Relaxed structures: BeSe

Films of BeSe with (11-20) faces were cut to different thicknesses. Each has the bulk's composition, and bare surfaces. The in-plane lattice was held at the bulk's, and all atoms relaxed.

The (11-20) surface of BeSe (P63mc), 3.7 Å film, relaxed in PBE (GPAW):
8
Lattice="6.0273 0 0 0 6.3316 0 0 0 14.828" pbc="T T F"
Se 3.884 1.014 6.404
Se 0.87 5.318 6.404
Be 5.911 0.768 7.113
Be 2.897 5.564 7.113
Be 2.897 2.398 7.715
Be 5.911 3.933 7.715
Se 0.87 2.152 8.424
Se 3.884 4.18 8.424

The (11-20) surface of BeSe (P63mc), 7.3 Å film, relaxed in PBE (GPAW):
16
Lattice="6.0273 0 0 0 6.3316 0 0 0 18.484" pbc="T T F"
Se 3.812 1.101 6.384
Se 0.799 5.231 6.384
Be 5.856 0.732 6.948
Be 2.843 5.6 6.948
Be 3.083 2.073 8.248
Be 0.069 4.258 8.248
Se 0.81 2.118 8.328
Se 3.823 4.214 8.328
Se 3.823 1.048 10.156
Be 0.069 1.093 10.236
Be 3.083 5.239 10.236
Se 0.81 5.283 10.156
Be 2.843 2.434 11.536
Be 5.856 3.898 11.536
Se 0.799 2.065 12.1
Se 3.812 4.267 12.1

The (11-20) surface of BeSe (P63mc), 11.0 Å film, relaxed in PBE (GPAW):
24
Lattice="6.0273 0 0 0 6.3316 0 0 0 22.1399" pbc="T T F"
Se 3.792 1.103 6.389
Se 0.779 5.228 6.389
Be 5.837 0.731 6.944
Be 2.824 5.6 6.944
Se 0.793 2.122 8.319
Be 3.061 2.077 8.258
Se 3.807 4.21 8.319
Be 0.048 4.255 8.258
Se 3.806 1.057 10.143
Se 0.793 5.275 10.143
Be 0.038 1.062 10.17
Be 3.052 5.27 10.17
Se 0.793 2.109 11.997
Be 3.052 2.104 11.97
Be 0.038 4.228 11.97
Se 3.806 4.223 11.997
Se 3.807 1.044 13.821
Se 0.793 5.288 13.821
Be 0.048 1.089 13.882
Be 3.061 5.242 13.882
Be 2.824 2.435 15.196
Be 5.837 3.897 15.196
Se 0.779 2.062 15.75
Se 3.792 4.269 15.75

The (11-20) surface of BeSe (P63mc), 14.6 Å film, relaxed in PBE (GPAW):
32
Lattice="6.0273 0 0 0 6.3316 0 0 0 25.7959" pbc="T T F"
Se 3.783 1.104 6.389
Se 0.769 5.228 6.389
Be 5.828 0.731 6.942
Be 2.814 5.601 6.942
Se 0.784 2.122 8.316
Be 3.052 2.076 8.258
Se 3.797 4.21 8.316
Be 0.039 4.255 8.258
Se 3.796 1.059 10.145
Se 0.783 5.273 10.145
Be 0.028 1.059 10.165
Be 3.041 5.272 10.165
Se 0.785 2.113 11.988
Be 3.039 2.108 11.977
Be 0.026 4.223 11.977
Se 3.799 4.219 11.988
Be 0.026 1.058 13.818
Se 3.799 1.053 13.808
Se 0.785 5.279 13.808
Be 3.039 5.274 13.818
Be 3.041 2.106 15.631
Be 0.028 4.225 15.631
Se 0.783 2.107 15.651
Se 3.796 4.224 15.651
Se 3.797 1.044 17.48
Be 0.039 1.089 17.538
Be 3.052 5.242 17.538
Se 0.784 5.287 17.48
Be 2.814 2.435 18.854
Be 5.828 3.897 18.854
Se 0.769 2.062 19.407
Se 3.783 4.27 19.407
